Relaxed structures: Mg3PdCu8

In Mg3PdCu8, every Cu atom was replaced by Co, Ni or Au. Each began in the structure of Mg3PdCu8, and the atoms and the lattice relaxed within its symmetry.

Mg3PdAu8 (P-4m2), held on the lattice of Mg3PdCu8, relaxed in PBEsol (VASP):
{"group": "P-4m2", "cell": {"a": 4.829, "c": 6.938}, "sites": [["Au", "4j", 0, 0.2491, 0.1267], ["Au", "4k", 0.2492, 0.5, 0.3762], ["Mg", "1d", 0, 0, 0.5], ["Mg", "2g", 0, 0.5, 0.7653], ["Pd", "1b", 0.5, 0.5, 0]]}
